Computed properties of Mg2Pb3GeSn2Se8 (C2/m)

Mg2Pb3GeSn2Se8 was derived from MgPb2SnSe4 (Cmmm; itself made from PbSe by substitution) by replacing 25% of the Pb by Ge in an ordered pattern.

Method
VASP relaxed the cell in r2SCAN, with PBE PAW potentials (Mg, Ge_d, Se, Sn_d, Pb_d), a 500 eV cutoff, Gaussian smearing of 0.02 eV. That geometry also served for G0W0@r2SCAN (VASP).

Computing times, on virtual CPUs of a shared Intel Xeon server
Method | k-points | One run
r2SCAN (VASP) | 5×5×5 | not given
r2SCAN (GPAW) | 5×5×5 | 21 min on 8 CPUs
HSE06 (VASP) | 3×3×3 | not given
G0W0@r2SCAN (VASP) | 2×2×2 | not given
evGW0@r2SCAN (VASP) | 2×2×2 | not given
One run is the wall time to compute the 16-atom cell from scratch, at fixed geometry with those k-points, plus any analysis of its bands, orbitals and charges, which differs between methods.

The G0W0@r2SCAN gap is rough, as its basis and k-mesh aren't fully converged. Spin-orbit coupling is left out of the properties listed below, though the crystal holds Pb.

Structure
The crystal is monoclinic (C2/m). Its primitive cell in extended XYZ format, in Å:
16
Lattice="4.1793 -5.9053 4.1834 4.2218 5.9354 4.1834 -4.2218 -5.9354 4.1834" pbc="T T T"
Mg 0 0 0
Mg 0 0 4.183
Se 0.063 -2.832 4.11
Se 4.285 3.104 4.256
Se 2.247 -5.912 6.275
Se 2.228 -5.812 10.458
Se 1.951 -0.093 2.092
Se 1.932 0.007 6.275
Se 4.116 -3.074 8.44
Se -0.106 -9.009 8.294
Sn -0.021 -5.92 4.183
Sn 4.201 0.015 4.183
Ge 2.09 -2.953 2.092
Pb 2.09 -2.953 6.275
Pb 2.111 2.968 2.092
Pb -2.111 -2.968 2.092

Properties
Band gap (eV): r2SCAN gives 0.33, G0W0@r2SCAN gives 0.71
Formation energy (eV/atom): r2SCAN gives −0.675
Volume per atom (Å³): r2SCAN gives 26.01
Harmonic-mean electron mass (m_e): r2SCAN gives 0.152

In r2SCAN the gap is direct in this ordered cell; the valence edge is mainly Se p and Pb s. The self-consistent evGW0@r2SCAN in the program VASP gives a band gap of 0.57 eV. PBEsol in the program GPAW disagrees on the band gap, giving 0.00 eV.

Stability
At 0 K, the machine-learned potential PET-OMat-S finds it unstable, with imaginary vibration at the zone centre (down to 55i cm⁻¹). Its r2SCAN energy of mixing from MgPb2SnSe4 and MgGe2SnSe4 in the Cmmm structure is +4 meV/atom.